Relaxed structures: Zr2S

In Zr2S, a fraction x of the S atoms was replaced by Se. Every composition used one cell of 12 atoms with 4 of these sites, and the atoms and the lattice relaxed.

Zr8SeS3 (Imm2), relaxed in PBEsol:
{"group": "Imm2", "cell": {"a": 3.417, "b": 23.833, "c": 5.92}, "sites": [["S", "2a", 0, 0, 0.9981], ["S", "4d", 0, 0.2503, 0.9998], ["Se", "2b", 0, 0.5, 0.0026], ["Zr", "4d", 0, 0.0766, 0.6737], ["Zr", "4d", 0, 0.1771, 0.3321], ["Zr", "4d", 0, 0.3217, 0.334], ["Zr", "4d", 0, 0.4257, 0.66]]}

Zr4SeS (C2/m), relaxed in PBEsol:
{"group": "C2/m", "cell": {"a": 24.754, "b": 3.431, "c": 5.952, "beta": 103.81}, "sites": [["S", "4i", 0.1253, 0.5, 0.6231], ["Se", "4i", 0.1247, 0, 0.1268], ["Zr", "4i", 0.0485, 0.5, 0.2232], ["Zr", "4i", 0.052, 0, 0.7109], ["Zr", "4i", 0.1992, 0, 0.8598], ["Zr", "4i", 0.2003, 0.5, 0.3725]]}

Zr8Se3S (Imm2), relaxed in PBEsol:
{"group": "Imm2", "cell": {"a": 3.441, "b": 24.291, "c": 5.97}, "sites": [["S", "2a", 0, 0, 0.9977], ["Se", "2b", 0, 0.5, 0.002], ["Se", "4d", 0, 0.2503, 0.0003], ["Zr", "4d", 0, 0.0752, 0.6732], ["Zr", "4d", 0, 0.1721, 0.3323], ["Zr", "4d", 0, 0.3268, 0.3345], ["Zr", "4d", 0, 0.4271, 0.6598]]}

Zr2Se (Cmcm), relaxed in r2SCAN:
{"group": "Cmcm", "cell": {"a": 3.507, "b": 6.086, "c": 12.335}, "sites": [["Se", "4c", 0, 0.0004, 0.25], ["Zr", "8f", 0, 0.3337, 0.0965]]}

Zr2Se (Cmcm), relaxed in PBEsol:
{"group": "Cmcm", "cell": {"a": 3.453, "b": 5.99, "c": 12.267}, "sites": [["Se", "4c", 0, 0.0004, 0.25], ["Zr", "8f", 0, 0.3336, 0.0968]]}
